Monoclinic PbCr3O7 from first principles

The starting structure is that of PbTi3O7 (P21/m), with Ti replaced by Cr.

Method
VASP relaxed the atoms and the lattice in PBE+U, with PBE PAW potentials (O, Cr_pv, Pb_d), a 520 eV cutoff, Gaussian smearing of 0.05 eV, U = 3.7 eV on Cr d and 4×6×2 k-points along the computed cell's own vectors. r2SCAN was run once at that geometry, with no U, from the same starting spins. Its potential for Cr has the 3p shell in the core. The spins are collinear and spin–orbit coupling is left out, so no moment has an orbital part. An atom's moment is the part within a sphere round it, so the atoms' moments needn't add up to the cell's. In a test, such moments on V to Ni lay typically 0.2 to 0.4 μB from measured ordered moments. In a test, a search of spin orders like the one below ended with antiparallel spins for three in four known antiferromagnets, and with parallel ones for seven in eight ferromagnets.

Computing times, on virtual CPUs of a shared Intel Xeon server
Method | k-points | Work | Runs | Total CPU time
PBE+U (VASP) | 4×6×2 | 1 cell of 22 atoms, relaxed | 7 | 4.7 h
r2SCAN (VASP) | 4×6×2 | 1 cell of 22 atoms, fixed geometry | 1 | 84 min
A total includes any relaxation, mostly from another method's geometry, and further runs for band edges, spin states, other properties or references, whose cells and meshes can differ.

In a metal, r2SCAN tends to overstate moments. The PBE+U formation energy is against the pure elements, each relaxed by the same method but with no U on Cr. It includes the fitted corrections of Wang et al. (2021) that the Materials Project uses: −0.687 eV for each O and −1.999 eV for each Cr. In a test on known compounds, such values lay typically 0.05 eV per atom from measured enthalpies, and over 0.18 in one case of ten. It doesn't show whether the crystal is stable against other compounds.

Results
Property | Method and value
Net spin moment of the 22-atom cell | PBE+U gives 12.00 μB, r2SCAN gives 12.00 μB
Formation energy | PBE+U gives −1.899 eV/atom
Volume | PBE+U gives 11.94 Å³ per atom

In PBE+U the state given has parallel spins, and no gap or one of under 0.1 eV. Its spins started with sizes of 4 μB on Cr. The crystal was first relaxed from a start with parallel spins, and two other patterns of signs were then tried at that geometry. The first state is the one given. The nearest other had antiparallel spins that cancel, and lay 94 meV per atom of Cr above it. An order that wasn't tried may lie lower. The relaxation kept the symmetry of the atoms and their starting spins. Any distortions of under 0.02 Å were then averaged out.

Structure
The crystal is monoclinic, P21/m (No. 11), with a = 6.459 Å, b = 3.800 Å, c = 10.800 Å, β = 97.8°. These and the sites are of the conventional cell, and the computed one has 22 atoms.

Element | Site | Position | Spin moment in PBE+U (μB) | Spin moment in r2SCAN (μB)
O | 2e | 0.4766, 3/4, 0.0746 | −0.23 | −0.16
O | 2e | 0.2438, 1/4, 0.6178 | −0.20 | −0.14
O | 2e | 0.6418, 1/4, 0.5177 | −0.09 | −0.04
O | 2e | 0.1633, 1/4, 0.0610 | −0.23 | −0.19
O | 2e | 0.0509, 1/4, 0.3632 | −0.34 | −0.29
O | 2e | 0.4518, 1/4, 0.2884 | −0.18 | −0.12
O | 2e | 0.7623, 1/4, 0.1702 | −0.18 | −0.14
Cr | 2e | 0.4640, 1/4, 0.1016 | 2.60 | 2.41
Cr | 2e | 0.3131, 1/4, 0.4424 | 2.57 | 2.37
Cr | 2e | 0.7396, 1/4, 0.3461 | 2.44 | 2.35
Pb | 2e | 0.0028, 1/4, 0.8523 | −0.11 | −0.09